Relaxed structures: Y3Pd4

A uniaxial stress strained Y3Pd4 along [0001]. Positive strain is tensile. The atoms and the rest of the lattice relaxed, so that the only stress is the imposed one.

Y3Pd4 (R-3), relaxed in LDA (SIESTA):
{"group": "R-3", "cell": {"a": 12.914, "c": 5.613}, "sites": [["Pd", "3a", 0, 0, 0], ["Pd", "3b", 0, 0, 0.5], ["Pd", "18f", 0.0522, 0.7831, 0.7221], ["Y", "18f", 0.0413, 0.8305, 0.2359]]}

Y3Pd4 (R-3), +1.5% uniaxial strain along [0001], relaxed in r2SCAN (VASP):
{"group": "R-3", "cell": {"a": 13.139, "c": 5.819}, "sites": [["Pd", "3a", 0, 0, 0], ["Pd", "3b", 0, 0, 0.5], ["Pd", "18f", 0.0518, 0.7816, 0.7201], ["Y", "18f", 0.0403, 0.8304, 0.2363]]}

Y3Pd4 (R-3), +1.5% uniaxial strain along [0001], relaxed in PBEsol (VASP):
{"group": "R-3", "cell": {"a": 12.99, "c": 5.752}, "sites": [["Pd", "3a", 0, 0, 0], ["Pd", "3b", 0, 0, 0.5], ["Pd", "18f", 0.052, 0.7824, 0.7202], ["Y", "18f", 0.041, 0.8303, 0.2355]]}

Y3Pd4 (R-3), +1.5% uniaxial strain along [0001], relaxed in LDA (SIESTA):
{"group": "R-3", "cell": {"a": 12.847, "c": 5.697}, "sites": [["Pd", "3a", 0, 0, 0], ["Pd", "3b", 0, 0, 0.5], ["Pd", "18f", 0.0519, 0.7831, 0.7201], ["Y", "18f", 0.0411, 0.8302, 0.2351]]}

Y3Pd4 (R-3), +3% uniaxial strain along [0001], relaxed in r2SCAN (VASP):
{"group": "R-3", "cell": {"a": 13.072, "c": 5.905}, "sites": [["Pd", "3a", 0, 0, 0], ["Pd", "3b", 0, 0, 0.5], ["Pd", "18f", 0.0514, 0.7814, 0.7182], ["Y", "18f", 0.04, 0.8302, 0.2359]]}

Y3Pd4 (R-3), +3% uniaxial strain along [0001], relaxed in PBEsol (VASP):
{"group": "R-3", "cell": {"a": 12.924, "c": 5.837}, "sites": [["Pd", "3a", 0, 0, 0], ["Pd", "3b", 0, 0, 0.5], ["Pd", "18f", 0.0517, 0.7823, 0.7182], ["Y", "18f", 0.0408, 0.8301, 0.2349]]}

Y3Pd4 (R-3), +3% uniaxial strain along [0001], relaxed in LDA (SIESTA):
{"group": "R-3", "cell": {"a": 12.781, "c": 5.781}, "sites": [["Pd", "3a", 0, 0, 0], ["Pd", "3b", 0, 0, 0.5], ["Pd", "18f", 0.0517, 0.783, 0.7176], ["Y", "18f", 0.0409, 0.8301, 0.2343]]}

Y3Pd4 (R-3), +4.5% uniaxial strain along [0001], relaxed in r2SCAN (VASP):
{"group": "R-3", "cell": {"a": 13.006, "c": 5.991}, "sites": [["Pd", "3a", 0, 0, 0], ["Pd", "3b", 0, 0, 0.5], ["Pd", "18f", 0.0512, 0.7812, 0.7159], ["Y", "18f", 0.0398, 0.8301, 0.2355]]}

Y3Pd4 (R-3), +4.5% uniaxial strain along [0001], relaxed in PBEsol (VASP):
{"group": "R-3", "cell": {"a": 12.861, "c": 5.922}, "sites": [["Pd", "3a", 0, 0, 0], ["Pd", "3b", 0, 0, 0.5], ["Pd", "18f", 0.0515, 0.7822, 0.7159], ["Y", "18f", 0.0406, 0.83, 0.2342]]}

Y3Pd4 (R-3), +4.5% uniaxial strain along [0001], relaxed in LDA (SIESTA):
{"group": "R-3", "cell": {"a": 12.717, "c": 5.865}, "sites": [["Pd", "3a", 0, 0, 0], ["Pd", "3b", 0, 0, 0.5], ["Pd", "18f", 0.0516, 0.7829, 0.7149], ["Y", "18f", 0.0408, 0.8299, 0.2335]]}

Y3Pd4 (R-3), +4.5% uniaxial strain along [0001], other dimensions held, relaxed in r2SCAN (VASP):
{"group": "R-3", "cell": {"a": 13.207, "c": 5.991}, "sites": [["Pd", "3a", 0, 0, 0], ["Pd", "3b", 0, 0, 0.5], ["Pd", "18f", 0.0511, 0.7802, 0.7184], ["Y", "18f", 0.0391, 0.8302, 0.2368]]}

Y3Pd4 (R-3), +4.5% uniaxial strain along [0001], other dimensions held, relaxed in PBEsol (VASP):
{"group": "R-3", "cell": {"a": 13.059, "c": 5.922}, "sites": [["Pd", "3a", 0, 0, 0], ["Pd", "3b", 0, 0, 0.5], ["Pd", "18f", 0.0514, 0.781, 0.7186], ["Y", "18f", 0.04, 0.8302, 0.2358]]}

Y3Pd4 (R-3), +4.5% uniaxial strain along [0001], other dimensions held, relaxed in LDA (SIESTA):
{"group": "R-3", "cell": {"a": 12.919, "c": 5.865}, "sites": [["Pd", "3a", 0, 0, 0], ["Pd", "3b", 0, 0, 0.5], ["Pd", "18f", 0.0514, 0.7817, 0.7182], ["Y", "18f", 0.04, 0.8302, 0.2353]]}
